Crystal record: Ag3In3Sb2 (Pmm2)

The starting structure is that of Ag3Sn (Pmmn), with Sn replaced by Sb and half of the Ag replaced by In in one ordered arrangement.

How was it computed?
We optimised the atoms and lattice with plane-wave PBE in VASP, keeping the symmetry. For comparison we relaxed it with the machine-learned potential MACE-MPA-0.

Computing times, on virtual CPUs of a shared server
Method | k-points | One run
PBE (VASP) | 8×4×7 | 3.6 min on 2 CPUs
TPSS (VASP) | 8×4×7 | 3.7 min on 12 CPUs
MACE-MPA-0 | n/a | under 1 s on 1 CPU
One run is the wall time to compute the 8-atom cell from scratch, at fixed geometry with those k-points, plus any analysis of its bands, orbitals and charges, which differs between methods.

The density of states is a broadened average over interpolated bands, and can be 20% or more from the value at the Fermi level itself.

Where are the atoms?
Orthorhombic, Pmm2 (No. 25), with a = 4.738 Å, b = 8.644 Å, c = 5.170 Å
Ag 1b (0, 1/2, 0.235), 2h (1/2, 0.328, 0.062)
In 1c (1/2, 0, 0.091), 2g (0, 0.261, 0.782)
Sb 1a (0, 0, 0.436), 1d (1/2, 1/2, 0.548)

What does the calculation predict?
Method | Formation energy (eV/atom) | Volume per atom (Å³) | Bulk modulus (GPa) | Density of states at E_F (states/eV per atom)
PBE | 0.054 | 26.46 | n/a | 0.41
MACE-MPA-0 | 0.041 | 26.57 | 39 | n/a

It has no band gap in PBE.

What is known of its stability?
At 0 K, MACE-MPA-0 finds no imaginary vibration in a supercell of 64 atoms. In PBE it is unstable against its elements.